Crystal record: AgSbSSe (P21/m)

This crystal was modelled from AgBiSSe (P21/m; itself made from AgBiS2 by substitution) by replacing Bi by Sb.

How was it computed?
PBEsol: plane-wave DFT (GPAW), gave the structure

Computing times, on virtual CPUs of a shared server
Method | k-points | One run
PBEsol (GPAW) | 4×7×4 | 5.2 min on 2 CPUs
One run is the wall time to compute the 8-atom cell from scratch, at fixed geometry with those k-points, plus any analysis of its bands, orbitals and charges, which differs between methods.

A machine-learned potential finds that this structure, once disturbed, distorts and gains at least 27 meV per atom. The formation energy's elemental references include the S8 molecule.

Where are the atoms?
The crystal is monoclinic (P21/m). Its primitive cell in extended XYZ format, in Å:
8
Lattice="6.6426 0 -0.0018 0 4.0038 0 -2.3681 0 6.4639" pbc="T T T"
S 0.493 3.003 3.236
S 3.782 1.001 3.226
Se 2.506 3.003 6.438
Se 1.768 1.001 0.024
Ag 2.727 3.003 1.761
Ag 1.547 1.001 4.701
Sb 4.875 3.003 4.823
Sb -0.6 1.001 1.639

Ag has 3 S at 2.68 to 2.70 and 3 Se at 2.79 to 2.82 Å; Sb has 3 S at 2.76 to 2.78 and 3 Se at 2.85 to 2.87 Å.

What does the calculation predict?
Property | PBEsol
Formation energy (eV/atom) | −0.181
Volume per atom (Å³) | 21.49

It has no band gap in PBEsol.